Relaxed structures: FePtNi2

Films of FePtNi2 with (110) faces were cut to different thicknesses. Each has the bulk's composition, and bare surfaces. Indices refer to the conventional cell of the ordered crystal (Imma). On the cubic axes of the simpler crystal in which Ni and Pt aren't told apart, (110) is of the type {111}. The in-plane lattice was held at the bulk's, and all atoms relaxed.

The (110) surface of FePtNi2 (Imma), 4.2 Å film, spin-polarized, relaxed in PBEsol (VASP):
8
Lattice="5.119 0 0 -2.5595 4.4417 0 0 0 15.1156" pbc="T T F"
Pt 3.845 0.854 6.459
Ni 1.265 0.882 6.586
Fe 0.024 3.109 6.589
Ni 2.544 3.119 6.575
Fe 0.024 0.175 8.526
Ni 2.544 0.165 8.541
Ni 1.265 2.403 8.53
Pt -1.274 2.43 8.656

The (110) surface of FePtNi2 (Imma), 6.3 Å film, spin-polarized, relaxed in PBEsol (VASP):
12
Lattice="5.119 0 0 -2.5595 4.4417 0 0 0 17.2312" pbc="T T F"
Pt 3.841 0.859 6.475
Fe 0.037 3.116 6.543
Ni 1.264 0.89 6.613
Ni 2.536 3.134 6.571
Fe 0 0.194 8.616
Ni 2.559 0.194 8.616
Pt -1.28 2.415 8.616
Ni 1.28 2.415 8.616
Ni 1.295 3.939 10.618
Ni 0.023 1.695 10.66
Fe 2.522 1.713 10.688
Pt -1.281 3.97 10.756

The (110) surface of FePtNi2 (Imma), 8.5 Å film, spin-polarized, relaxed in PBEsol (VASP):
16
Lattice="5.119 0 0 -2.5595 4.4417 0 0 0 19.3468" pbc="T T F"
Pt 3.837 0.884 6.458
Ni 1.268 0.915 6.612
Fe 0.043 3.131 6.579
Ni 2.535 3.144 6.579
Fe -0.006 0.191 8.542
Ni 2.564 0.195 8.614
Pt -1.283 2.404 8.631
Ni 1.28 2.417 8.649
Ni 0.005 1.738 10.733
Pt -1.283 3.97 10.715
Ni 1.28 3.958 10.698
Fe 2.553 1.742 10.804
Ni 3.827 1.018 12.735
Fe 0.043 3.243 12.768
Ni 2.535 3.23 12.768
Pt 1.278 1.049 12.888
